Relaxed structures: Ni3Al4

In Ni3Al4, every Ni atom was replaced by Ti, Co or Pt. Each began in the structure of Ni3Al4, and the atoms and the lattice relaxed within its symmetry.

Pt3Al4 (C2/m), relaxed in PBEsol (VASP):
{"group": "C2/m", "cell": {"a": 11.297, "b": 3.958, "c": 5.641, "beta": 109.12}, "sites": [["Al", "4i", 0.0697, 0.5, 0.2908], ["Al", "4i", 0.1722, 0, 0.8236], ["Pt", "2a", 0, 0, 0], ["Pt", "4i", 0.2419, 0, 0.3195]]}
